Relaxed structures: Ta2GaC

In Ta2GaC, one Ta atom in 16 was replaced by Na, Sn or Bi. All runs used one cell of 32 atoms, in which the atoms and the lattice relaxed.

Ta2GaC (P63/mmc), relaxed in HISS:
{"group": "P6_3/mmc", "cell": {"a": 3.091, "c": 13.526}, "sites": [["C", "2a", 0, 0, 0], ["Ga", "2c", "1/3", "2/3", 0.25], ["Ta", "4f", "1/3", "2/3", 0.5901]]}

Na substituting for Ta in Ta2GaC (P63/mmc), 1 in 16, relaxed in r2SCAN:
{"group": "P3m1", "cell": {"a": 6.227, "c": 13.617}, "sites": [["C", "1b", "1/3", "2/3", 0.0007], ["C", "1b", "1/3", "2/3", 0.4995], ["C", "3d", 0.3338, 0.1669, 0.0006], ["C", "3d", 0.3397, 0.1699, 0.4983], ["Ga", "1a", 0, 0, 0.2494], ["Ga", "1c", "2/3", "1/3", 0.7481], ["Ga", "3d", 0.0077, 0.5039, 0.2493], ["Ga", "3d", 0.1742, 0.3484, 0.7516], ["Na", "1a", 0, 0, 0.6064], ["Ta", "1a", 0, 0, 0.9091], ["Ta", "1c", "2/3", "1/3", 0.0932], ["Ta", "1c", "2/3", "1/3", 0.4009], ["Ta", "3d", 0.165, 0.3301, 0.4101], ["Ta", "3d", 0.1663, 0.3327, 0.0907], ["Ta", "3d", 0.5006, 0.0012, 0.9112], ["Ta", "3d", 0.5033, 0.0065, 0.5857]]}

Na substituting for Ta in Ta2GaC (P63/mmc), 1 in 16, relaxed in PBEsol:
{"group": "P3m1", "cell": {"a": 6.196, "c": 13.57}, "sites": [["C", "1b", "1/3", "2/3", 0.0008], ["C", "1b", "1/3", "2/3", 0.4991], ["C", "3d", 0.3337, 0.1668, 0.0007], ["C", "3d", 0.3387, 0.1693, 0.4983], ["Ga", "1a", 0, 0, 0.2492], ["Ga", "1c", "2/3", "1/3", 0.7483], ["Ga", "3d", 0.0064, 0.5032, 0.2492], ["Ga", "3d", 0.1742, 0.3483, 0.7516], ["Na", "1a", 0, 0, 0.6066], ["Ta", "1a", 0, 0, 0.9097], ["Ta", "1c", "2/3", "1/3", 0.0926], ["Ta", "1c", "2/3", "1/3", 0.4017], ["Ta", "3d", 0.1652, 0.3303, 0.4099], ["Ta", "3d", 0.1664, 0.3327, 0.0906], ["Ta", "3d", 0.5006, 0.0011, 0.9114], ["Ta", "3d", 0.503, 0.006, 0.5856]]}

Na substituting for Ta in Ta2GaC (P63/mmc), 1 in 16, relaxed in r2SCAN+SOC:
{"group": "P3m1", "cell": {"a": 6.227, "c": 13.607}, "sites": [["C", "1b", "1/3", "2/3", 0.0007], ["C", "1b", "1/3", "2/3", 0.4996], ["C", "3d", 0.3337, 0.1669, 0.0006], ["C", "3d", 0.3393, 0.1696, 0.4984], ["Ga", "1a", 0, 0, 0.2494], ["Ga", "1c", "2/3", "1/3", 0.748], ["Ga", "3d", 0.0075, 0.5038, 0.2494], ["Ga", "3d", 0.1745, 0.3489, 0.7516], ["Na", "1a", 0, 0, 0.6065], ["Ta", "1a", 0, 0, 0.9091], ["Ta", "1c", "2/3", "1/3", 0.0931], ["Ta", "1c", "2/3", "1/3", 0.401], ["Ta", "3d", 0.1651, 0.3301, 0.4101], ["Ta", "3d", 0.1663, 0.3326, 0.0906], ["Ta", "3d", 0.5006, 0.0012, 0.9113], ["Ta", "3d", 0.5033, 0.0066, 0.5855]]}

Na substituting for Ta in Ta2GaC (P63/mmc), 1 in 16, relaxed in HSE06:
{"group": "P3m1", "cell": {"a": 6.211, "c": 13.664}, "sites": [["C", "1b", "1/3", "2/3", 0.0006], ["C", "1b", "1/3", "2/3", 0.4995], ["C", "3d", 0.3338, 0.1669, 0.0006], ["C", "3d", 0.3397, 0.1698, 0.4985], ["Ga", "1a", 0, 0, 0.2493], ["Ga", "1c", "2/3", "1/3", 0.7482], ["Ga", "3d", 0.0068, 0.5034, 0.2492], ["Ga", "3d", 0.1725, 0.345, 0.7517], ["Na", "1a", 0, 0, 0.6054], ["Ta", "1a", 0, 0, 0.9099], ["Ta", "1c", "2/3", "1/3", 0.0923], ["Ta", "1c", "2/3", "1/3", 0.4017], ["Ta", "3d", 0.1652, 0.3303, 0.4107], ["Ta", "3d", 0.1663, 0.3327, 0.0901], ["Ta", "3d", 0.5005, 0.001, 0.9119], ["Ta", "3d", 0.5032, 0.0065, 0.5852]]}

Na substituting for Ta in Ta2GaC (P63/mmc), 1 in 16, relaxed in HISS:
{"group": "P3m1", "cell": {"a": 6.191, "c": 13.605}, "sites": [["C", "1b", "1/3", "2/3", 0.0006], ["C", "1b", "1/3", "2/3", 0.4996], ["C", "3d", 0.3339, 0.167, 0.0006], ["C", "3d", 0.3399, 0.17, 0.4985], ["Ga", "1a", 0, 0, 0.2494], ["Ga", "1c", "2/3", "1/3", 0.7482], ["Ga", "3d", 0.0075, 0.5037, 0.2492], ["Ga", "3d", 0.1724, 0.3448, 0.7516], ["Na", "1a", 0, 0, 0.6053], ["Ta", "1a", 0, 0, 0.9097], ["Ta", "1c", "2/3", "1/3", 0.0926], ["Ta", "1c", "2/3", "1/3", 0.4013], ["Ta", "3d", 0.1652, 0.3303, 0.4107], ["Ta", "3d", 0.1663, 0.3327, 0.0901], ["Ta", "3d", 0.5005, 0.0009, 0.9117], ["Ta", "3d", 0.5033, 0.0065, 0.5853]]}

Sn substituting for Ta in Ta2GaC (P63/mmc), 1 in 16, relaxed in r2SCAN:
{"group": "P3m1", "cell": {"a": 6.225, "c": 13.706}, "sites": [["C", "1b", "1/3", "2/3", 0.0006], ["C", "1b", "1/3", "2/3", 0.4977], ["C", "3d", 0.3315, 0.1658, 0.0009], ["C", "3d", 0.3327, 0.1663, 0.4944], ["Ga", "1a", 0, 0, 0.2483], ["Ga", "1c", "2/3", "1/3", 0.7474], ["Ga", "3d", 0.0061, 0.5031, 0.2476], ["Ga", "3d", 0.1868, 0.3735, 0.7569], ["Sn", "1a", 0, 0, 0.6303], ["Ta", "1a", 0, 0, 0.9066], ["Ta", "1c", "2/3", "1/3", 0.0921], ["Ta", "1c", "2/3", "1/3", 0.3997], ["Ta", "3d", 0.1659, 0.3319, 0.0896], ["Ta", "3d", 0.166, 0.332, 0.407], ["Ta", "3d", 0.502, 0.004, 0.913], ["Ta", "3d", 0.5043, 0.0086, 0.5829]]}

Sn substituting for Ta in Ta2GaC (P63/mmc), 1 in 16, relaxed in PBEsol:
{"group": "P3m1", "cell": {"a": 6.197, "c": 13.643}, "sites": [["C", "1b", "1/3", "2/3", 0.0006], ["C", "1b", "1/3", "2/3", 0.4974], ["C", "3d", 0.3317, 0.1658, 0.0009], ["C", "3d", 0.3321, 0.1661, 0.495], ["Ga", "1a", 0, 0, 0.2482], ["Ga", "1c", "2/3", "1/3", 0.7474], ["Ga", "3d", 0.0044, 0.5022, 0.2478], ["Ga", "3d", 0.185, 0.3699, 0.7567], ["Sn", "1a", 0, 0, 0.6258], ["Ta", "1a", 0, 0, 0.9077], ["Ta", "1c", "2/3", "1/3", 0.0914], ["Ta", "1c", "2/3", "1/3", 0.4013], ["Ta", "3d", 0.1661, 0.3323, 0.4071], ["Ta", "3d", 0.1661, 0.3323, 0.0897], ["Ta", "3d", 0.5018, 0.0036, 0.9129], ["Ta", "3d", 0.5035, 0.007, 0.5834]]}

Sn substituting for Ta in Ta2GaC (P63/mmc), 1 in 16, relaxed in r2SCAN+SOC:
{"group": "P3m1", "cell": {"a": 6.227, "c": 13.689}, "sites": [["C", "1b", "1/3", "2/3", 0.0005], ["C", "1b", "1/3", "2/3", 0.4977], ["C", "3d", 0.3314, 0.1657, 0.0008], ["C", "3d", 0.3326, 0.1663, 0.4945], ["Ga", "1a", 0, 0, 0.2482], ["Ga", "1c", "2/3", "1/3", 0.7474], ["Ga", "3d", 0.006, 0.503, 0.2476], ["Ga", "3d", 0.187, 0.3739, 0.7569], ["Sn", "1a", 0, 0, 0.6308], ["Ta", "1a", 0, 0, 0.9065], ["Ta", "1c", "2/3", "1/3", 0.0919], ["Ta", "1c", "2/3", "1/3", 0.3998], ["Ta", "3d", 0.166, 0.3319, 0.4071], ["Ta", "3d", 0.166, 0.332, 0.0895], ["Ta", "3d", 0.502, 0.004, 0.9131], ["Ta", "3d", 0.5042, 0.0084, 0.5829]]}

Sn substituting for Ta in Ta2GaC (P63/mmc), 1 in 16, relaxed in HSE06:
{"group": "P3m1", "cell": {"a": 6.214, "c": 13.724}, "sites": [["C", "1b", "1/3", "2/3", 0.0004], ["C", "1b", "1/3", "2/3", 0.4979], ["C", "3d", 0.332, 0.166, 0.0008], ["C", "3d", 0.3321, 0.1661, 0.4951], ["Ga", "1a", 0, 0, 0.2482], ["Ga", "1c", "2/3", "1/3", 0.7473], ["Ga", "3d", 0.005, 0.5025, 0.2477], ["Ga", "3d", 0.1842, 0.3685, 0.757], ["Sn", "1a", 0, 0, 0.6254], ["Ta", "1a", 0, 0, 0.908], ["Ta", "1c", "2/3", "1/3", 0.091], ["Ta", "1c", "2/3", "1/3", 0.401], ["Ta", "3d", 0.166, 0.332, 0.0889], ["Ta", "3d", 0.1662, 0.3323, 0.4078], ["Ta", "3d", 0.5018, 0.0036, 0.9134], ["Ta", "3d", 0.504, 0.0079, 0.5828]]}

Sn substituting for Ta in Ta2GaC (P63/mmc), 1 in 16, relaxed in HISS:
{"group": "P3m1", "cell": {"a": 6.19, "c": 13.669}, "sites": [["C", "1b", "1/3", "2/3", 0.0004], ["C", "1b", "1/3", "2/3", 0.4981], ["C", "3d", 0.3318, 0.1659, 0.4953], ["C", "3d", 0.3321, 0.1661, 0.0007], ["Ga", "1a", 0, 0, 0.2484], ["Ga", "1c", "2/3", "1/3", 0.7474], ["Ga", "3d", 0.0055, 0.5027, 0.2477], ["Ga", "3d", 0.1841, 0.3682, 0.7565], ["Sn", "1a", 0, 0, 0.6253], ["Ta", "1a", 0, 0, 0.9076], ["Ta", "1c", "2/3", "1/3", 0.0913], ["Ta", "1c", "2/3", "1/3", 0.4007], ["Ta", "3d", 0.1659, 0.3318, 0.089], ["Ta", "3d", 0.1662, 0.3323, 0.4079], ["Ta", "3d", 0.5018, 0.0036, 0.9132], ["Ta", "3d", 0.504, 0.0081, 0.5832]]}

Bi substituting for Ta in Ta2GaC (P63/mmc), 1 in 16, relaxed in r2SCAN:
{"group": "P3m1", "cell": {"a": 6.266, "c": 13.742}, "sites": [["Bi", "1a", 0, 0, 0.6399], ["C", "1b", "1/3", "2/3", 0.0017], ["C", "1b", "1/3", "2/3", 0.4965], ["C", "3d", 0.3305, 0.1652, 0.002], ["C", "3d", 0.3421, 0.1711, 0.4911], ["Ga", "1a", 0, 0, 0.248], ["Ga", "1c", "2/3", "1/3", 0.7476], ["Ga", "3d", 0.0106, 0.5053, 0.2468], ["Ga", "3d", 0.1936, 0.3872, 0.7601], ["Ta", "1a", 0, 0, 0.906], ["Ta", "1c", "2/3", "1/3", 0.0936], ["Ta", "1c", "2/3", "1/3", 0.3936], ["Ta", "3d", 0.1656, 0.3312, 0.4062], ["Ta", "3d", 0.1657, 0.3313, 0.0896], ["Ta", "3d", 0.5024, 0.0048, 0.9156], ["Ta", "3d", 0.5058, 0.0116, 0.5797]]}

Bi substituting for Ta in Ta2GaC (P63/mmc), 1 in 16, relaxed in PBEsol:
{"group": "P3m1", "cell": {"a": 6.234, "c": 13.678}, "sites": [["Bi", "1a", 0, 0, 0.6343], ["C", "1b", "1/3", "2/3", 0.0017], ["C", "1b", "1/3", "2/3", 0.4961], ["C", "3d", 0.3305, 0.1653, 0.0019], ["C", "3d", 0.3408, 0.1704, 0.4919], ["Ga", "1a", 0, 0, 0.2481], ["Ga", "1c", "2/3", "1/3", 0.7477], ["Ga", "3d", 0.0084, 0.5042, 0.247], ["Ga", "3d", 0.1917, 0.3835, 0.7596], ["Ta", "1a", 0, 0, 0.907], ["Ta", "1c", "2/3", "1/3", 0.0928], ["Ta", "1c", "2/3", "1/3", 0.3955], ["Ta", "3d", 0.1658, 0.3315, 0.4063], ["Ta", "3d", 0.1658, 0.3317, 0.0897], ["Ta", "3d", 0.5021, 0.0042, 0.9154], ["Ta", "3d", 0.5048, 0.0096, 0.5803]]}

Bi substituting for Ta in Ta2GaC (P63/mmc), 1 in 16, relaxed in r2SCAN+SOC:
{"group": "P3m1", "cell": {"a": 6.271, "c": 13.726}, "sites": [["Bi", "1a", 0, 0, 0.6425], ["C", "1b", "1/3", "2/3", 0.0018], ["C", "1b", "1/3", "2/3", 0.4964], ["C", "3d", 0.3305, 0.1652, 0.002], ["C", "3d", 0.3416, 0.1708, 0.4908], ["Ga", "1a", 0, 0, 0.2479], ["Ga", "1c", "2/3", "1/3", 0.7475], ["Ga", "3d", 0.0107, 0.5054, 0.2467], ["Ga", "3d", 0.1943, 0.3886, 0.7603], ["Ta", "1a", 0, 0, 0.9064], ["Ta", "1c", "2/3", "1/3", 0.0935], ["Ta", "1c", "2/3", "1/3", 0.3933], ["Ta", "3d", 0.1656, 0.3312, 0.4061], ["Ta", "3d", 0.1657, 0.3313, 0.0895], ["Ta", "3d", 0.5024, 0.0048, 0.9159], ["Ta", "3d", 0.5059, 0.0118, 0.5789]]}

Bi substituting for Ta in Ta2GaC (P63/mmc), 1 in 16, relaxed in HSE06:
{"group": "P3m1", "cell": {"a": 6.251, "c": 13.778}, "sites": [["Bi", "1a", 0, 0, 0.6362], ["C", "1b", "1/3", "2/3", 0.0016], ["C", "1b", "1/3", "2/3", 0.4964], ["C", "3d", 0.3308, 0.1654, 0.0019], ["C", "3d", 0.3421, 0.1711, 0.4917], ["Ga", "1a", 0, 0, 0.248], ["Ga", "1c", "2/3", "1/3", 0.7476], ["Ga", "3d", 0.0094, 0.5047, 0.2468], ["Ga", "3d", 0.1917, 0.3834, 0.7601], ["Ta", "1a", 0, 0, 0.9072], ["Ta", "1c", "2/3", "1/3", 0.0927], ["Ta", "1c", "2/3", "1/3", 0.3947], ["Ta", "3d", 0.1657, 0.3313, 0.407], ["Ta", "3d", 0.1657, 0.3314, 0.0889], ["Ta", "3d", 0.5022, 0.0044, 0.916], ["Ta", "3d", 0.5054, 0.0109, 0.5795]]}

Bi substituting for Ta in Ta2GaC (P63/mmc), 1 in 16, relaxed in HISS:
{"group": "P3m1", "cell": {"a": 6.23, "c": 13.721}, "sites": [["Bi", "1a", 0, 0, 0.6385], ["C", "1b", "1/3", "2/3", 0.0015], ["C", "1b", "1/3", "2/3", 0.4964], ["C", "3d", 0.3309, 0.1654, 0.0018], ["C", "3d", 0.3423, 0.1712, 0.4916], ["Ga", "1a", 0, 0, 0.248], ["Ga", "1c", "2/3", "1/3", 0.7475], ["Ga", "3d", 0.0102, 0.5051, 0.2468], ["Ga", "3d", 0.1925, 0.385, 0.76], ["Ta", "1a", 0, 0, 0.9066], ["Ta", "1c", "2/3", "1/3", 0.0929], ["Ta", "1c", "2/3", "1/3", 0.3941], ["Ta", "3d", 0.1656, 0.3312, 0.0889], ["Ta", "3d", 0.1656, 0.3313, 0.4069], ["Ta", "3d", 0.5023, 0.0046, 0.9159], ["Ta", "3d", 0.5055, 0.011, 0.5795]]}
